ScZrGa (I4mm)

This crystal was built from ScZrAl (I4mm) by replacing Al by Ga.

Method
The geometry is from PBEsol (our DFT code, 420 eV cutoff) under symmetry constraints. Values from the hybrid HSE06 (our DFT code), the machine-learned potential PET-OMat-S and r2SCAN (VASP) follow a separate relaxation.

Computing times, on virtual CPUs of a shared AMD EPYC server
Method | k-points | One run
PBEsol (our DFT code) | 12×12×12 | 30 s on 1 CPU
r2SCAN (VASP) | 12×12×12 | not given
OFR2 (VASP) | 12×12×12 | not given
HSE12 (our DFT code) | 10×10×10 | 48 s on 6 CPUs
HSE06 (our DFT code) | 10×10×10 | 37 s on 6 CPUs
PET-OMat-S | n/a | under 1 s on 1 CPU
One run is the wall time to compute the 3-atom cell from scratch, at fixed geometry with those k-points, plus any analysis of its bands, orbitals and charges, which differs between methods.

HSE06 tends to make a metal's bands too wide and its moments too large, so a GGA is often nearer to measurement. The density of states is a broadened average over interpolated bands, and can be 20% or more from the value at the Fermi level itself.

Structure
data_ScZrGa
_symmetry_space_group_name_H-M 'I4mm'
_symmetry_Int_Tables_number 107
_cell_length_a 3.178
_cell_length_b 3.178
_cell_length_c 11.807
_cell_angle_alpha 90
_cell_angle_beta 90
_cell_angle_gamma 90
loop_
_atom_site_label
_atom_site_fract_x
_atom_site_fract_y
_atom_site_fract_z
Ga1 0 0 0.3408
Sc1 0 0 0.9967
Zr1 0 0 0.6842

Properties
Formation energy (eV/atom): PBEsol gives −0.416, HSE06 gives −0.440, PET-OMat-S gives −0.380, r2SCAN gives −0.430
Volume per atom (Å³): PBEsol gives 19.88, HSE06 gives 20.60, PET-OMat-S gives 20.74, r2SCAN gives 20.56
Bulk modulus (GPa): PBEsol gives 93, HSE06 gives 91, PET-OMat-S gives 79, r2SCAN gives 91
Density of states at E_F (states/eV per atom): PBEsol gives 0.72, HSE06 gives 0.51, r2SCAN gives 0.66
Shear modulus (GPa): PBEsol gives 45, HSE06 gives 46, PET-OMat-S gives 33, r2SCAN gives 43
Debye temperature from elasticity (K): PBEsol gives 344, HSE06 gives 350, PET-OMat-S gives 298, r2SCAN gives 338

It has no band gap in PBEsol, and the states at the Fermi level are mainly Zr d and Sc d. It has none in HSE12 or HSE06 either.

Stability
At 0 K, PBEsol finds no imaginary vibration at the zone centre.